Relaxed structures: V6MnCo

Biaxial strain was applied to V6MnCo in the (010) plane. Positive strain is tensile. The atoms and the rest of the lattice relaxed, so that the only stress is the imposed one.

V6MnCo (Cmmm), -0.75% biaxial strain in the (010) plane, relaxed in r2SCAN:
{"group": "Cmmm", "cell": {"a": 5.763, "b": 17.499, "c": 5.763}, "sites": [["Co", "2d", 0, 0, 0.5], ["Co", "4i", 0, 0.1665, 0], ["Mn", "2b", 0, 0.5, 0], ["Mn", "4j", 0, 0.333, 0.5], ["V", "2a", 0, 0, 0], ["V", "2c", 0, 0.5, 0.5], ["V", "4i", 0, 0.3318, 0], ["V", "4j", 0, 0.1654, 0.5], ["V", "8m", 0.25, 0.25, 0.2549], ["V", "16r", 0.2466, 0.4167, 0.249]]}

V6MnCo (Cmmm), -0.75% biaxial strain in the (010) plane, relaxed in PBEsol:
{"group": "Cmmm", "cell": {"a": 5.726, "b": 17.392, "c": 5.727}, "sites": [["Co", "2d", 0, 0, 0.5], ["Co", "4i", 0, 0.1664, 0], ["Mn", "2b", 0, 0.5, 0], ["Mn", "4j", 0, 0.333, 0.5], ["V", "2a", 0, 0, 0], ["V", "2c", 0, 0.5, 0.5], ["V", "4i", 0, 0.3318, 0], ["V", "4j", 0, 0.1653, 0.5], ["V", "8m", 0.25, 0.25, 0.2547], ["V", "16r", 0.2467, 0.4167, 0.2491]]}

V6MnCo (Cmmm), -0.75% biaxial strain in the (010) plane, relaxed in r2SCAN+rVV10:
{"group": "Cmmm", "cell": {"a": 5.747, "b": 17.455, "c": 5.748}, "sites": [["Co", "2c", 0, 0.5, 0.5], ["Co", "4i", 0, 0.3336, 0], ["Mn", "2a", 0, 0, 0], ["Mn", "4j", 0, 0.167, 0.5], ["V", "2b", 0, 0.5, 0], ["V", "2d", 0, 0, 0.5], ["V", "4i", 0, 0.1682, 0], ["V", "4j", 0, 0.3347, 0.5], ["V", "8m", 0.25, 0.25, 0.2547], ["V", "16r", 0.2467, 0.0833, 0.249]]}

V6MnCo (Cmmm), -0.75% biaxial strain in the (010) plane, relaxed in HSE06:
{"group": "Cmmm", "cell": {"a": 5.73, "b": 17.391, "c": 5.732}, "sites": [["Co", "2c", 0, 0.5, 0.5], ["Co", "4i", 0, 0.3337, 0], ["Mn", "2a", 0, 0, 0], ["Mn", "4j", 0, 0.1673, 0.5], ["V", "2b", 0, 0.5, 0], ["V", "2d", 0, 0, 0.5], ["V", "4i", 0, 0.1686, 0], ["V", "4j", 0, 0.335, 0.5], ["V", "8m", 0.25, 0.25, 0.2561], ["V", "16r", 0.246, 0.0833, 0.2487]]}

V6MnCo (Cmmm), +0.75% biaxial strain in the (010) plane, relaxed in r2SCAN:
{"group": "Cmmm", "cell": {"a": 5.85, "b": 17.329, "c": 5.85}, "sites": [["Co", "2c", 0, 0.5, 0.5], ["Co", "4i", 0, 0.3336, 0], ["Mn", "2a", 0, 0, 0], ["Mn", "4j", 0, 0.167, 0.5], ["V", "2b", 0, 0.5, 0], ["V", "2d", 0, 0, 0.5], ["V", "4i", 0, 0.1682, 0], ["V", "4j", 0, 0.3347, 0.5], ["V", "8m", 0.25, 0.25, 0.2554], ["V", "16r", 0.2464, 0.0833, 0.2488]]}

V6MnCo (Cmmm), +0.75% biaxial strain in the (010) plane, relaxed in PBEsol:
{"group": "Cmmm", "cell": {"a": 5.812, "b": 17.223, "c": 5.814}, "sites": [["Co", "2c", 0, 0.5, 0.5], ["Co", "4i", 0, 0.3336, 0], ["Mn", "2a", 0, 0, 0], ["Mn", "4j", 0, 0.1671, 0.5], ["V", "2b", 0, 0.5, 0], ["V", "2d", 0, 0, 0.5], ["V", "4i", 0, 0.1682, 0], ["V", "4j", 0, 0.3347, 0.5], ["V", "8m", 0.25, 0.25, 0.2552], ["V", "16r", 0.2465, 0.0833, 0.2489]]}

V6MnCo (Cmmm), +0.75% biaxial strain in the (010) plane, relaxed in r2SCAN+rVV10:
{"group": "Cmmm", "cell": {"a": 5.834, "b": 17.284, "c": 5.835}, "sites": [["Co", "2c", 0, 0.5, 0.5], ["Co", "4i", 0, 0.3336, 0], ["Mn", "2a", 0, 0, 0], ["Mn", "4j", 0, 0.167, 0.5], ["V", "2b", 0, 0.5, 0], ["V", "2d", 0, 0, 0.5], ["V", "4i", 0, 0.1682, 0], ["V", "4j", 0, 0.3347, 0.5], ["V", "8m", 0.25, 0.25, 0.2552], ["V", "16r", 0.2465, 0.0833, 0.2488]]}

V6MnCo (Cmmm), +0.75% biaxial strain in the (010) plane, relaxed in HSE06:
{"group": "Cmmm", "cell": {"a": 5.817, "b": 17.239, "c": 5.819}, "sites": [["Co", "2c", 0, 0.5, 0.5], ["Co", "4i", 0, 0.3337, 0], ["Mn", "2a", 0, 0, 0], ["Mn", "4j", 0, 0.1673, 0.5], ["V", "2b", 0, 0.5, 0], ["V", "2d", 0, 0, 0.5], ["V", "4i", 0, 0.1686, 0], ["V", "4j", 0, 0.3349, 0.5], ["V", "8m", 0.25, 0.25, 0.2567], ["V", "16r", 0.2457, 0.0833, 0.2484]]}

V6MnCo (Cmmm), +1.5% biaxial strain in the (010) plane, relaxed in r2SCAN:
{"group": "Cmmm", "cell": {"a": 5.893, "b": 17.248, "c": 5.893}, "sites": [["Co", "2c", 0, 0.5, 0.5], ["Co", "4i", 0, 0.3336, 0], ["Mn", "2a", 0, 0, 0], ["Mn", "4j", 0, 0.167, 0.5], ["V", "2b", 0, 0.5, 0], ["V", "2d", 0, 0, 0.5], ["V", "4i", 0, 0.1682, 0], ["V", "4j", 0, 0.3347, 0.5], ["V", "8m", 0.25, 0.25, 0.2557], ["V", "16r", 0.2463, 0.0833, 0.2487]]}

V6MnCo (Cmmm), +1.5% biaxial strain in the (010) plane, relaxed in PBEsol:
{"group": "Cmmm", "cell": {"a": 5.855, "b": 17.144, "c": 5.857}, "sites": [["Co", "2c", 0, 0.5, 0.5], ["Co", "4i", 0, 0.3336, 0], ["Mn", "2a", 0, 0, 0], ["Mn", "4j", 0, 0.167, 0.5], ["V", "2b", 0, 0.5, 0], ["V", "2d", 0, 0, 0.5], ["V", "4i", 0, 0.1682, 0], ["V", "4j", 0, 0.3347, 0.5], ["V", "8m", 0.25, 0.25, 0.2555], ["V", "16r", 0.2463, 0.0833, 0.2488]]}

V6MnCo (Cmmm), +1.5% biaxial strain in the (010) plane, relaxed in r2SCAN+rVV10:
{"group": "Cmmm", "cell": {"a": 5.878, "b": 17.203, "c": 5.878}, "sites": [["Co", "2d", 0, 0, 0.5], ["Co", "4i", 0, 0.1664, 0], ["Mn", "2b", 0, 0.5, 0], ["Mn", "4j", 0, 0.333, 0.5], ["V", "2a", 0, 0, 0], ["V", "2c", 0, 0.5, 0.5], ["V", "4i", 0, 0.3318, 0], ["V", "4j", 0, 0.1653, 0.5], ["V", "8m", 0.25, 0.25, 0.2555], ["V", "16r", 0.2464, 0.4167, 0.2487]]}

V6MnCo (Cmmm), +1.5% biaxial strain in the (010) plane, relaxed in HSE06:
{"group": "Cmmm", "cell": {"a": 5.86, "b": 17.166, "c": 5.862}, "sites": [["Co", "2d", 0, 0, 0.5], ["Co", "4i", 0, 0.1663, 0], ["Mn", "2b", 0, 0.5, 0], ["Mn", "4j", 0, 0.3328, 0.5], ["V", "2a", 0, 0, 0], ["V", "2c", 0, 0.5, 0.5], ["V", "4i", 0, 0.3315, 0], ["V", "4j", 0, 0.1652, 0.5], ["V", "8m", 0.25, 0.25, 0.257], ["V", "16r", 0.2456, 0.4167, 0.2483]]}

V6MnCo (Cmmm), +1.5% biaxial strain in the (010) plane, other dimensions held, relaxed in r2SCAN:
{"group": "Cmmm", "cell": {"a": 5.893, "b": 17.412, "c": 5.893}, "sites": [["Co", "2c", 0, 0.5, 0.5], ["Co", "4i", 0, 0.3336, 0], ["Mn", "2a", 0, 0, 0], ["Mn", "4j", 0, 0.167, 0.5], ["V", "2b", 0, 0.5, 0], ["V", "2d", 0, 0, 0.5], ["V", "4i", 0, 0.1682, 0], ["V", "4j", 0, 0.3346, 0.5], ["V", "8m", 0.25, 0.25, 0.2557], ["V", "16r", 0.2462, 0.0833, 0.2487]]}

V6MnCo (Cmmm), +1.5% biaxial strain in the (010) plane, other dimensions held, relaxed in PBEsol:
{"group": "Cmmm", "cell": {"a": 5.855, "b": 17.306, "c": 5.857}, "sites": [["Co", "2c", 0, 0.5, 0.5], ["Co", "4i", 0, 0.3336, 0], ["Mn", "2a", 0, 0, 0], ["Mn", "4j", 0, 0.1671, 0.5], ["V", "2b", 0, 0.5, 0], ["V", "2d", 0, 0, 0.5], ["V", "4i", 0, 0.1682, 0], ["V", "4j", 0, 0.3347, 0.5], ["V", "8m", 0.25, 0.25, 0.2555], ["V", "16r", 0.2463, 0.0833, 0.2488]]}

V6MnCo (Cmmm), +1.5% biaxial strain in the (010) plane, other dimensions held, relaxed in r2SCAN+rVV10:
{"group": "Cmmm", "cell": {"a": 5.878, "b": 17.367, "c": 5.878}, "sites": [["Co", "2d", 0, 0, 0.5], ["Co", "4i", 0, 0.1664, 0], ["Mn", "2b", 0, 0.5, 0], ["Mn", "4j", 0, 0.333, 0.5], ["V", "2a", 0, 0, 0], ["V", "2c", 0, 0.5, 0.5], ["V", "4i", 0, 0.3318, 0], ["V", "4j", 0, 0.1654, 0.5], ["V", "8m", 0.25, 0.25, 0.2555], ["V", "16r", 0.2463, 0.4167, 0.2487]]}

V6MnCo (Cmmm), +1.5% biaxial strain in the (010) plane, other dimensions held, relaxed in HSE06:
{"group": "Cmmm", "cell": {"a": 5.86, "b": 17.314, "c": 5.862}, "sites": [["Co", "2d", 0, 0, 0.5], ["Co", "4i", 0, 0.1663, 0], ["Mn", "2b", 0, 0.5, 0], ["Mn", "4j", 0, 0.3327, 0.5], ["V", "2a", 0, 0, 0], ["V", "2c", 0, 0.5, 0.5], ["V", "4i", 0, 0.3315, 0], ["V", "4j", 0, 0.1652, 0.5], ["V", "8m", 0.25, 0.25, 0.2571], ["V", "16r", 0.2455, 0.4167, 0.2483]]}
